Dy3CoBi5 (P63/mcm)

The starting structure is that of La3MnBi5 (P63/mcm), with La replaced by Dy, and Mn replaced by Co.

Method
VASP relaxed the atoms and the lattice in PBE, with PBE PAW potentials (Co, Dy_3, Bi), a 520 eV cutoff, Gaussian smearing of 0.1 eV and 3×3×4 k-points along the computed cell's own vectors. The spins are collinear and spin–orbit coupling is left out, so no moment has an orbital part. An atom's moment is the part within a sphere round it, so the atoms' moments needn't add up to the cell's.

Computing times, on virtual CPUs of a shared server
Method | k-points | Work | Runs | Total CPU time
PBE (VASP) | 3×3×4 | 1 cell of 18 atoms, relaxed | 3 | 94 min
A total includes any relaxation, mostly from another method's geometry, and further runs for band edges, spin states, other properties or references, whose cells and meshes can differ.

A machine-learned potential finds that the relaxed structure, once disturbed, distorts and gains about 5 meV per atom or more. The 4f electrons of Dy are frozen in the core, as in Dy³⁺, so no computed moment includes theirs. By Hund's rules the free ion has 10 μB, from spin and orbit together, and a crystal's field can lower that. The PBE formation energy is against the pure elements, each relaxed by the same method, and has no fitted corrections. In a test on known compounds, such values lay typically 0.05 eV per atom from measured enthalpies, and over 0.18 in one case of ten. It doesn't show whether the crystal is stable against other compounds.

Structure
The crystal is hexagonal, P63/mcm (No. 193), with a = 9.252 Å, c = 6.565 Å. These and the sites are of the conventional cell, and the computed one has 18 atoms.

Element | Site | Position | Spin moment in PBE, without the 4f electrons of Dy (μB)
Co | 2b | 0, 0, 0 | 0.00
Dy | 6g | 0, 0.6115, 1/4 | 0.00
Bi | 4d | 1/3, 2/3, 0 | 0.00
Bi | 6g | 0, 0.2379, 1/4 | 0.00

Results
Net spin moment of the 18-atom cell, without the 4f electrons of Dy: PBE gives 0.00 μB
Formation energy: PBE gives −0.396 eV/atom
Volume: PBE gives 27.03 Å³ per atom

In PBE the state given has no atom with a moment of 0.1 μB or more, and no gap or one of under 0.1 eV. Its spins started with sizes of 2.5 μB on Co. The crystal was first relaxed from a start with parallel spins, and one other pattern of signs was then tried at that geometry. That ended with much the same moments as the first. An order that wasn't tried may lie lower. The relaxation kept the symmetry of the atoms and their starting spins. Any distortions of under 0.02 Å were then averaged out.